Ba2Pd6GaAs (R-3m)

The starting structure is a calculated one from the Alexandria database (agm004931592).

r2SCAN: meta-GGA DFT (our DFT code), gave the structure
PBEsol: plane-wave DFT (our DFT code), relaxed for itself
PET-MAD-S 1.6: machine-learned potential, relaxed for itself

Computing times, on virtual CPUs of a shared AMD EPYC server
Method | k-points | One run
r2SCAN (our DFT code) | 6×6×6 | 87 s on 1 CPU
r2SCAN (VASP) | 6×6×6 | not given
PBEsol (our DFT code) | 6×6×6 | 62 s on 1 CPU
r2SCAN+SOC (our DFT code) | 6×6×6 | 1.7 min on 2 CPUs
HSE06 (our DFT code) | 6×6×6 | 1.9 min on 8 CPUs
PET-MAD-S 1.6 | n/a | under 1 s on 1 CPU
One run is the wall time to compute the 10-atom cell from scratch, at fixed geometry with those k-points, plus any analysis of its bands, orbitals and charges, which differs between methods.

The density of states is a broadened average over interpolated bands, and can be 20% or more from the value at the Fermi level itself.

Property | r2SCAN | PBEsol | PET-MAD-S 1.6
Formation energy (eV/atom) | −0.717 | −0.630 | −0.707
Volume per atom (Å³) | 21.92 | 21.32 | 21.90
Bulk modulus (GPa) | n/a | 92 | 91
Density of states at E_F (states/eV per atom) | 0.29 | 0.32 | n/a
Shear modulus (GPa) | n/a | 23 | 22
Debye temperature from elasticity (K) | n/a | 202 | 198
Highest phonon at Γ (cm⁻¹) | n/a | 289 | 279

It has no band gap in r2SCAN.

At 0 K, PBEsol finds no imaginary vibration at the zone centre.

Trigonal, R-3m (No. 166, hexagonal axes), with a = 6.667 Å, c = 17.082 Å
Ga 3a (0, 0, 0)
As 3b (0, 0, 1/2)
Pd 18h (0.1364, 0.2728, 0.1140)
Ba 6c (0, 0, 0.2833)